Relaxed structures: FeNi2O4

In FeNi2O4, a fraction x of the Fe atoms was replaced by Ge. Every composition used one cell of 14 atoms with 2 of these sites, and the atoms and the lattice relaxed.

GeNi2O4 (Fd-3m), spin-polarized, relaxed in PBE (VASP):
{"group": "Fd-3m", "origin": 2, "cell": {"a": 8.315}, "sites": [["Ge", "8a", 0.125, 0.125, 0.125], ["Ni", "16d", 0, 0, 0.5], ["O", "32e", 0.0008, 0.0008, 0.7492]]}
